Relaxed structures: CsSrF3

One point defect at a time was put into CsSrF3: F vacancy (2-fold site); Sr vacancy; Cs interstitial. The perfect cell has 30 atoms. Its lattice was held, and the atoms relaxed.

CsSrF3 (P4/mbm), relaxed in r2SCAN:
{"group": "P4/mbm", "cell": {"a": 6.691, "c": 4.792}, "sites": [["Cs", "2c", 0, 0.5, 0.5], ["F", "2b", 0, 0, 0.5], ["F", "4g", 0.2119, 0.7119, 0], ["Sr", "2a", 0, 0, 0]]}

CsSrF3 (P4/mbm), relaxed in PBEsol:
{"group": "P4/mbm", "cell": {"a": 6.635, "c": 4.773}, "sites": [["Cs", "2c", 0, 0.5, 0.5], ["F", "2b", 0, 0, 0.5], ["F", "4g", 0.2049, 0.7049, 0], ["Sr", "2a", 0, 0, 0]]}

A neutral F vacancy (2-fold site) in CsSrF3 (P4/mbm), 30-atom cell, spin-polarized, relaxed in r2SCAN:
29
Lattice="6.6913 0 4.7921 0 6.6913 4.7921 -6.6913 -6.6913 4.7921" pbc="T T T"
Sr 0.016 0.013 0.02
F 1.414 4.773 4.735
F -4.756 -5.274 4.759
Sr -3.346 -3.346 4.792
F -1.935 -1.417 4.826
Sr -0.016 -0.013 4.772
F -1.414 1.918 4.849
Sr 3.329 3.342 4.795
F 1.445 -1.9 4.886
F 1.889 1.428 4.887
Cs -3.194 -6.592 7.198
F -3.35 -3.335 7.189
Cs 0 -3.346 7.188
Cs 3.194 -0.099 7.178
Cs -3.346 0 7.188
F -0.051 -0.024 7.179
Cs 0.085 3.187 7.19
F -3.341 3.335 7.187
F 3.346 3.346 7.188
F -1.445 -4.791 9.491
F 1.893 1.454 9.525
F 4.803 5.263 9.489
F 1.442 -1.898 9.553
F -1.893 -1.454 9.644
Sr 0 0 9.584
F -1.442 1.898 9.615
Sr 3.362 3.349 9.582
Cs -0.085 -3.187 11.978
F 0.051 0.024 11.99

A neutral F vacancy (2-fold site) in CsSrF3 (P4/mbm), 30-atom cell, spin-polarized, relaxed in PBEsol:
29
Lattice="6.6345 0 4.7726 0 6.6345 4.7726 -6.6345 -6.6345 4.7726" pbc="T T T"
F 1.35 4.683 4.729
Sr -6.617 -6.623 4.779
F -4.667 -5.28 4.757
Sr -3.317 -3.317 4.773
F -1.968 -1.355 4.788
Sr -0.017 -0.011 4.767
F -1.35 1.952 4.817
Sr 3.301 3.315 4.775
F 1.385 -1.93 4.852
F 1.92 1.368 4.85
Cs 3.175 -0.105 7.146
Cs -3.175 -6.53 7.172
F -3.305 -3.297 7.16
Cs 0 -3.317 7.159
Cs -3.317 0 7.159
F -0.058 -0.022 7.153
Cs 0.097 3.167 7.162
F 3.317 3.317 7.159
F -1.385 -4.705 9.466
F 1.379 -1.932 9.515
Sr 0 0 9.545
F 1.927 1.391 9.485
Sr 3.334 3.319 9.543
F 4.715 5.266 9.468
F -1.927 -1.391 9.605
F -1.379 1.932 9.575
Cs -0.097 -3.167 11.928
F 0.058 0.022 11.938
F 3.305 3.297 11.93

A neutral Sr vacancy in CsSrF3 (P4/mbm), 30-atom cell, spin-polarized, relaxed in r2SCAN:
29
Lattice="6.6913 0 4.7921 0 6.6913 4.7921 -6.6913 -6.6913 4.7921" pbc="T T T"
F 0.564 -0.1 2.553
F -1.769 -1.452 4.336
F -1.647 1.816 4.439
Sr -3.136 -3.315 4.819
F 1.589 1.8 4.811
F -4.732 -5.101 4.868
Sr -0.03 0.063 4.899
F 4.8 1.94 4.851
F 1.46 -1.778 5.295
Cs -0.174 3.785 6.764
Cs -6.655 -3.784 6.865
Cs 3.388 0.165 7.051
F -3.108 -3.121 7.205
F -3.178 3.057 7.201
F 2.892 3.577 7.18
Cs -3.362 0.04 7.331
F -0.233 0.254 7.264
Cs -3.07 -6.568 7.47
Cs 0.126 -3.808 7.51
F -5.479 -1.688 8.719
F 1.56 -1.96 9.413
Sr -3.545 -3.111 9.56
Sr 0.036 -0.121 9.576
Sr 3.158 3.296 9.571
F -1.916 -1.429 9.814
F 4.577 5.178 9.822
F 1.808 1.386 9.91
F -1.447 1.71 10.037
F 0.323 -0.62 12.095

A neutral Sr vacancy in CsSrF3 (P4/mbm), 30-atom cell, spin-polarized, relaxed in PBEsol:
29
Lattice="6.6345 0 4.7726 0 6.6345 4.7726 -6.6345 -6.6345 4.7726" pbc="T T T"
F 0.72 -0.119 2.676
F -1.753 -1.405 4.221
F -1.609 1.835 4.36
F -4.68 -4.982 4.654
Sr -3.068 -3.273 4.764
F 1.635 1.709 4.819
Sr -0.055 0.053 4.926
F 1.374 -1.838 5.408
Cs -0.199 3.991 6.586
Cs -6.457 -3.894 6.793
Cs 3.243 0.179 7.089
F -3.018 3.004 7.134
F 2.78 3.514 7.145
F -3.134 -3.107 7.157
Cs -3.387 0.031 7.35
F -0.283 0.155 7.281
Cs -3.001 -6.484 7.467
Cs 0.156 -3.721 7.467
F -5.457 -1.761 8.715
F 1.59 -1.908 9.326
Sr -3.497 -3.106 9.525
Sr 3.117 3.268 9.524
F -1.788 -4.653 9.587
Sr 0.02 -0.135 9.575
F -1.982 -1.35 9.783
F 4.375 5.235 9.795
F 1.794 1.36 9.905
F -1.416 1.708 10.077
F 0.293 -0.745 12.032

A neutral Cs interstitial in CsSrF3 (P4/mbm), 30-atom cell, spin-polarized, relaxed in r2SCAN:
31
Lattice="6.6913 0 4.7921 0 6.6913 4.7921 -6.6913 -6.6913 4.7921" pbc="T T T"
F 0.021 -0.381 2.416
Cs 1.134 2.212 2.396
F -1.295 1.944 4.477
F -4.685 -5.288 4.656
Sr -3.228 -3.343 4.748
F -1.992 -1.354 4.792
Sr -0.002 -0.118 4.836
Sr 3.4 3.291 4.795
F 1.421 -2.032 4.867
F 1.943 1.339 4.928
F 5.522 2.062 5.445
Cs 0.047 3.284 7.073
F -2.965 -3.367 7.168
Cs -3.375 -0.146 7.222
F 0.029 -0.051 7.187
Cs 3.491 0.029 7.154
F -3.295 3.316 7.189
F 3.079 3.258 7.212
Cs 5.679 4.358 7.188
Cs 3.407 6.63 7.188
Cs 0.062 -3.392 7.304
F -5.408 -2.176 8.932
F -1.842 -1.444 9.466
Sr 0.11 0.009 9.537
F -1.314 1.925 9.51
Sr -6.636 -0.054 9.581
F 2.097 1.248 9.584
Sr 3.336 3.236 9.631
F 4.789 5.188 9.703
F 1.402 -2.051 9.899
F 0.087 0.267 11.957

A neutral Cs interstitial in CsSrF3 (P4/mbm), 30-atom cell, spin-polarized, relaxed in PBEsol:
31
Lattice="6.6345 0 4.7726 0 6.6345 4.7726 -6.6345 -6.6345 4.7726" pbc="T T T"
F 0.148 -0.403 2.391
Cs 1.116 2.201 2.386
F -1.256 1.954 4.43
F -4.593 -5.315 4.696
Sr -3.191 -3.325 4.728
F -2 -1.317 4.773
Sr 0.008 -0.126 4.817
F 1.998 1.276 4.85
Sr 3.368 3.261 4.777
F 1.358 -2.068 4.88
F 5.424 2.001 5.373
Cs 3.474 0.031 7.14
Cs 0.037 3.246 7.055
F -2.914 -3.465 7.155
Cs -3.348 -0.157 7.178
F 0.003 -0.054 7.157
F -3.263 3.314 7.161
F 3.023 3.343 7.168
Cs 5.632 4.32 7.159
Cs 3.374 6.577 7.159
Cs 0.072 -3.355 7.263
F -5.318 -2.107 8.945
F -1.249 1.96 9.438
F -1.902 -1.379 9.489
Sr -6.579 -0.051 9.541
Sr 0.103 0.016 9.495
F 2.114 1.204 9.545
Sr 3.302 3.214 9.595
F 4.697 5.219 9.601
F 1.363 -2.061 9.888
F -0.026 0.294 11.922
